Relaxed structures: Ti2CrCN2

In Ti2CrCN2, one C atom in 4 was replaced by B, O or S. All runs used one cell of 24 atoms, in which the atoms and the lattice relaxed.

Ti2CrCN2 (P-3m1), spin-polarized, relaxed in PBEsol (VASP):
{"group": "P-3m1", "cell": {"a": 2.989, "c": 7.139}, "sites": [["C", "1b", 0, 0, 0.5], ["Cr", "1a", 0, 0, 0], ["N", "2d", "1/3", "2/3", 0.1558], ["Ti", "2d", "1/3", "2/3", 0.6727]]}

B substituting for C in Ti2CrCN2 (P-3m1), 1 in 4, spin-polarized, relaxed in PBEsol (VASP):
{"group": "P-3m1", "cell": {"a": 5.997, "c": 7.165}, "sites": [["B", "1b", 0, 0, 0.5], ["C", "3f", 0, 0.5, 0.5], ["Cr", "1a", 0, 0, 0], ["Cr", "3e", 0, 0.5, 0], ["N", "2d", "1/3", "2/3", 0.8456], ["N", "6i", 0.167, 0.3341, 0.1556], ["Ti", "2d", "1/3", "2/3", 0.329], ["Ti", "6i", 0.1684, 0.3368, 0.6758]]}

O substituting for C in Ti2CrCN2 (P-3m1), 1 in 4, spin-polarized, relaxed in PBEsol (VASP):
{"group": "P-3m1", "cell": {"a": 5.983, "c": 7.085}, "sites": [["C", "3f", 0, 0.5, 0.5], ["Cr", "1a", 0, 0, 0], ["Cr", "3e", 0, 0.5, 0], ["N", "2d", "1/3", "2/3", 0.8458], ["N", "6i", 0.1657, 0.3314, 0.1568], ["O", "1b", 0, 0, 0.5], ["Ti", "2d", "1/3", "2/3", 0.3272], ["Ti", "6i", 0.1715, 0.3429, 0.6776]]}

S substituting for C in Ti2CrCN2 (P-3m1), 1 in 4, spin-polarized, relaxed in PBEsol (VASP):
{"group": "P-3m1", "cell": {"a": 6.069, "c": 7.175}, "sites": [["C", "3f", 0, 0.5, 0.5], ["Cr", "1a", 0, 0, 0], ["Cr", "3e", 0, 0.5, 0], ["N", "2d", "1/3", "2/3", 0.8573], ["N", "6i", 0.1663, 0.3326, 0.1553], ["S", "1b", 0, 0, 0.5], ["Ti", "2d", "1/3", "2/3", 0.3297], ["Ti", "6i", 0.1778, 0.3557, 0.6888]]}
